Relaxed structures: CdZnSn2O6

The Cd and Sn atoms of CdZnSn2O6 were arranged in different patterns on the sites that they share. All patterns used one cell of 20 atoms with 6 of these sites, and the atoms and the lattice relaxed.

CdZnSn2O6 (R3), R3 order with 46% unlike pairs, relaxed in PBE (VASP):
{"group": "R3", "cell": {"a": 5.478, "c": 14.701}, "sites": [["Cd", "3a", 0, 0, 0.6303], ["O", "9b", 0.0026, 0.6912, 0.7553], ["O", "9b", 0.0628, 0.3577, 0.9135], ["Sn", "3a", 0, 0, 0.1512], ["Sn", "3a", 0, 0, 0.8464], ["Zn", "3a", 0, 0, 0.3657]]}

CdZnSn2O6 (R3), R3 order with 100% unlike pairs, relaxed in PBE (VASP):
{"group": "R3", "cell": {"a": 5.48, "c": 14.315}, "sites": [["Cd", "3a", 0, 0, 0.8757], ["O", "9b", 0.0149, 0.6482, 0.4088], ["O", "9b", 0.0245, 0.4012, 0.913], ["Sn", "3a", 0, 0, 0.1461], ["Sn", "3a", 0, 0, 0.6507], ["Zn", "3a", 0, 0, 0.3619]]}

CdZnSn2O6 (R3), R3 order with 77% unlike pairs, relaxed in PBE (VASP):
{"group": "R3", "cell": {"a": 5.485, "c": 28.88}, "sites": [["Cd", "3a", 0, 0, 0.4315], ["Cd", "3a", 0, 0, 0.5642], ["O", "9b", 0.0019, 0.6787, 0.3738], ["O", "9b", 0.0072, 0.3125, 0.6276], ["O", "9b", 0.0297, 0.6298, 0.5437], ["O", "9b", 0.0638, 0.3751, 0.7928], ["Sn", "3a", 0, 0, 0.0724], ["Sn", "3a", 0, 0, 0.178], ["Sn", "3a", 0, 0, 0.6737], ["Sn", "3a", 0, 0, 0.928], ["Zn", "3a", 0, 0, 0.3208], ["Zn", "3a", 0, 0, 0.8179]]}

CdZnSn2O6 (R3), R3 order with 23% unlike pairs, relaxed in PBE (VASP):
{"group": "R3", "cell": {"a": 5.498, "c": 29.775}, "sites": [["Cd", "3a", 0, 0, 0.5684], ["Cd", "3a", 0, 0, 0.9306], ["O", "9b", 0.0073, 0.6883, 0.3804], ["O", "9b", 0.0195, 0.3028, 0.1226], ["O", "9b", 0.0226, 0.6406, 0.5369], ["O", "9b", 0.0435, 0.3652, 0.2988], ["Sn", "3a", 0, 0, 0.0737], ["Sn", "3a", 0, 0, 0.1773], ["Sn", "3a", 0, 0, 0.4248], ["Sn", "3a", 0, 0, 0.6743], ["Zn", "3a", 0, 0, 0.3072], ["Zn", "3a", 0, 0, 0.8276]]}
